Crystal record: Sr2NiBi2O6 (Cmce)

The starting structure is that of Tl2Ba2CuO6 (Cmce), with Cu replaced by Ni, Ba replaced by Sr, and Tl replaced by Bi.

Method
VASP relaxed the atoms and the lattice in PBE+U, with PBE PAW potentials (O, Ni_pv, Sr_sv, Bi), a 520 eV cutoff, Gaussian smearing of 0.05 eV, U = 6.2 eV on Ni d and 4×4×4 k-points along the computed cell's own vectors. r2SCAN was run once at that geometry, with no U, from the same starting spins. The spins are collinear and spin–orbit coupling is left out, so no moment has an orbital part. An atom's moment is the part within a sphere round it, so the atoms' moments needn't add up to the cell's. In a test, such moments on V to Ni lay typically 0.2 to 0.4 μB from measured ordered moments. In a test, a search of spin orders like the one below ended with antiparallel spins for three in four known antiferromagnets, and with parallel ones for seven in eight ferromagnets.

Computing times, on virtual CPUs of a shared Intel Xeon server
Method | k-points | Work | Runs | Total CPU time
PBE+U (VASP) | 4×4×4 | 1 cell of 22 atoms, relaxed | 12 | 25 h
r2SCAN (VASP) | 4×4×4 | 1 cell of 22 atoms, fixed geometry | 1 | 1.9 h
A total includes any relaxation, mostly from another method's geometry, and further runs for band edges, spin states, other properties or references, whose cells and meshes can differ.

A machine-learned potential finds that the relaxed structure, once disturbed, distorts and gains about 27 meV per atom or more. The atoms moved far, or the cell changed much in shape, as it relaxed. So its bonds may not be those of the starting structure. In a metal, r2SCAN tends to overstate moments. The PBE+U formation energy is against the pure elements, each relaxed by the same method but with no U on Ni. It includes the fitted corrections of Wang et al. (2021) that the Materials Project uses: −0.687 eV for each O and −2.541 eV for each Ni. In a test on known compounds, such values lay typically 0.05 eV per atom from measured enthalpies, and over 0.18 in one case of ten. It doesn't show whether the crystal is stable against other compounds.

Structure
The crystal is orthorhombic (Cmce). Its 22-atom cell in JSON:
{"lattice_angstrom": [[5.238, 0.0, 0.0], [0.0, 0.0, 5.7174], [2.619, -12.414, 0.0]], "species": ["O", "O", "O", "O", "O", "O", "O", "O", "O", "O", "O", "O", "Ni", "Ni", "Sr", "Sr", "Sr", "Sr", "Bi", "Bi", "Bi", "Bi"], "fractional": [[0.1789, 0.5886, 0.6423], [0.8211, 0.4114, 0.3577], [0.3211, 0.0886, 0.3577], [0.6789, 0.9114, 0.6423], [0.4, 0.5212, 0.2], [0.6, 0.4788, 0.8], [0.1, 0.0212, 0.8], [0.9, 0.9788, 0.2], [0.7482, 0.25, 0.0036], [0.7518, 0.75, 0.9964], [0.2482, 0.25, 0.0036], [0.2518, 0.75, 0.9964], [0.5, 0.5, 0.0], [0.0, 0.0, 0.0], [0.9321, 0.5066, 0.1358], [0.0679, 0.4934, 0.8642], [0.5679, 0.0066, 0.8642], [0.4321, 0.9934, 0.1358], [0.3182, 0.4652, 0.3635], [0.6818, 0.5348, 0.6365], [0.1818, 0.9652, 0.6365], [0.8182, 0.0348, 0.3635]]}

Spin moments in μB, in the same order of atoms:
PBE+U: 0.00 0.00 0.00 0.00 −0.01 −0.01 0.01 0.01 0.00 0.00 0.00 0.00 −1.68 1.68 0.00 0.00 0.00 0.00 −0.01 −0.01 0.01 0.01
r2SCAN: 0.00 0.00 0.00 0.00 −0.02 −0.02 0.02 0.02 0.02 0.02 0.02 0.02 −1.33 1.45 0.00 0.00 0.00 0.00 −0.02 −0.02 0.02 0.02

Results
Property | Method and value
Net spin moment of the 22-atom cell | PBE+U gives 0.02 μB, r2SCAN gives 0.20 μB
Formation energy | PBE+U gives −2.026 eV/atom
Volume | PBE+U gives 16.90 Å³ per atom

In PBE+U the state given has antiparallel spins that cancel, and no gap or one of under 0.1 eV. Its spins started with sizes of 3 μB on Ni. The crystal was first relaxed from a start with parallel spins, and one other pattern of signs was then tried at that geometry. That lay 25 meV per atom of Ni below the first state, so it was relaxed in its turn and is the one given. The first had parallel spins, with a net moment of 3.52 μB for this cell. An order that wasn't tried may lie lower. The relaxation kept the symmetry of the atoms and their starting spins. Any distortions of under 0.02 Å were then averaged out.